Relaxed structures: NiTeO

In NiTeO, one Ni atom in 8 was replaced by Al, Cu or Pd. All runs used one cell of 24 atoms, in which the atoms and the lattice relaxed.

NiTeO (P4/nmm), relaxed in PBEsol:
{"group": "P4/nmm", "origin": 2, "cell": {"a": 3.712, "c": 7.635}, "sites": [["Ni", "2c", 0.25, 0.25, 0.0641], ["O", "2a", 0.25, 0.75, 0], ["Te", "2c", 0.25, 0.25, 0.3917]]}

NiTeO (P4/nmm), relaxed in r2SCAN:
{"group": "P4/nmm", "origin": 2, "cell": {"a": 3.767, "c": 7.543}, "sites": [["Ni", "2c", 0.25, 0.25, 0.056], ["O", "2a", 0.25, 0.75, 0], ["Te", "2c", 0.25, 0.25, 0.4004]]}

NiTeO (P4/nmm), relaxed in HISS (doubtful: it relaxed to a cell whose proportions differ from the given one's by over 8%):
{"group": "P4/nmm", "origin": 2, "cell": {"a": 3.799, "c": 8.574}, "sites": [["Ni", "2c", 0.25, 0.25, 0.0196], ["O", "2a", 0.25, 0.75, 0], ["Te", "2c", 0.25, 0.25, 0.4406]]}

NiTeO (P4/nmm), relaxed in HSE06 (doubtful: it relaxed to a cell whose proportions differ from the given one's by over 8%):
{"group": "P4/nmm", "origin": 2, "cell": {"a": 3.799, "c": 8.755}, "sites": [["Ni", "2c", 0.25, 0.25, 0.0253], ["O", "2a", 0.25, 0.75, 0], ["Te", "2c", 0.25, 0.25, 0.4397]]}

Al substituting for Ni in NiTeO (P4/nmm), 1 in 8, spin-polarized, relaxed in PBEsol:
{"group": "I4mm", "cell": {"a": 7.6, "c": 14.557}, "sites": [["Al", "2a", 0, 0, 0.0331], ["Ni", "2a", 0, 0, 0.506], ["Ni", "4b", 0, 0.5, 0.0322], ["Ni", "8c", 0.247, 0.247, 0.9707], ["O", "8d", 0, 0.2383, 0.0081], ["O", "8d", 0, 0.2485, 0.4898], ["Te", "2a", 0, 0, 0.2516], ["Te", "2a", 0, 0, 0.6761], ["Te", "4b", 0, 0.5, 0.2027], ["Te", "8c", 0.2318, 0.2318, 0.7973]]}

Al substituting for Ni in NiTeO (P4/nmm), 1 in 8, spin-polarized, relaxed in r2SCAN (doubtful):
{"group": "I4mm", "cell": {"a": 7.988, "c": 13.377}, "sites": [["Al", "2a", 0, 0, 0.0183], ["Ni", "2a", 0, 0, 0.5253], ["Ni", "4b", 0, 0.5, 0.0266], ["Ni", "8c", 0.2495, 0.2495, 0.4738], ["O", "8d", 0, 0.2314, 0.0017], ["O", "8d", 0, 0.254, 0.4978], ["Te", "2a", 0, 0, 0.2336], ["Te", "2a", 0, 0, 0.7188], ["Te", "4b", 0, 0.5, 0.222], ["Te", "8c", 0.2489, 0.2489, 0.7784]]}

Al substituting for Ni in NiTeO (P4/nmm), 1 in 8, spin-polarized, relaxed in HISS (doubtful):
{"group": "I4mm", "cell": {"a": 7.894, "c": 14.03}, "sites": [["Al", "2a", 0, 0, 0.0171], ["Ni", "2a", 0, 0, 0.5058], ["Ni", "4b", 0, 0.5, 0.0258], ["Ni", "8c", 0.249, 0.249, 0.475], ["O", "8d", 0, 0.2338, 0.0034], ["O", "8d", 0, 0.2454, 0.4988], ["Te", "2a", 0, 0, 0.2277], ["Te", "2a", 0, 0, 0.725], ["Te", "4b", 0, 0.5, 0.2247], ["Te", "8c", 0.2482, 0.2482, 0.7787]]}

Cu substituting for Ni in NiTeO (P4/nmm), 1 in 8, spin-polarized, relaxed in PBEsol:
{"group": "I4mm", "cell": {"a": 7.504, "c": 14.762}, "sites": [["Cu", "2a", 0, 0, 0.0751], ["Ni", "2a", 0, 0, 0.5103], ["Ni", "4b", 0, 0.5, 0.0236], ["Ni", "8c", 0.2406, 0.2406, 0.9696], ["O", "8d", 0, 0.2511, 0.4864], ["O", "8d", 0, 0.2532, 0.008], ["Te", "2a", 0, 0, 0.2481], ["Te", "2a", 0, 0, 0.6759], ["Te", "4b", 0, 0.5, 0.1961], ["Te", "8c", 0.231, 0.231, 0.7988]]}

Pd substituting for Ni in NiTeO (P4/nmm), 1 in 8, relaxed in PBEsol (doubtful):
{"group": "I4mm", "cell": {"a": 7.413, "c": 15.311}, "sites": [["Ni", "2a", 0, 0, 0.5085], ["Ni", "4b", 0, 0.5, 0.0206], ["Ni", "8c", 0.2387, 0.2387, 0.9675], ["O", "8d", 0, 0.2514, 0.4836], ["O", "8d", 0, 0.2545, 0.0057], ["Pd", "2a", 0, 0, 0.1031], ["Te", "2a", 0, 0, 0.2627], ["Te", "2a", 0, 0, 0.6689], ["Te", "4b", 0, 0.5, 0.1881], ["Te", "8c", 0.2218, 0.2218, 0.8031]]}

Pd substituting for Ni in NiTeO (P4/nmm), 1 in 8, relaxed in r2SCAN:
{"group": "I4mm", "cell": {"a": 7.421, "c": 15.647}, "sites": [["Ni", "2a", 0, 0, 0.5053], ["Ni", "4b", 0, 0.5, 0.017], ["Ni", "8c", 0.2388, 0.2388, 0.9699], ["O", "8d", 0, 0.2521, 0.4824], ["O", "8d", 0, 0.2547, 0.0046], ["Pd", "2a", 0, 0, 0.1105], ["Te", "2a", 0, 0, 0.2665], ["Te", "2a", 0, 0, 0.6674], ["Te", "4b", 0, 0.5, 0.1856], ["Te", "8c", 0.2185, 0.2185, 0.8044]]}
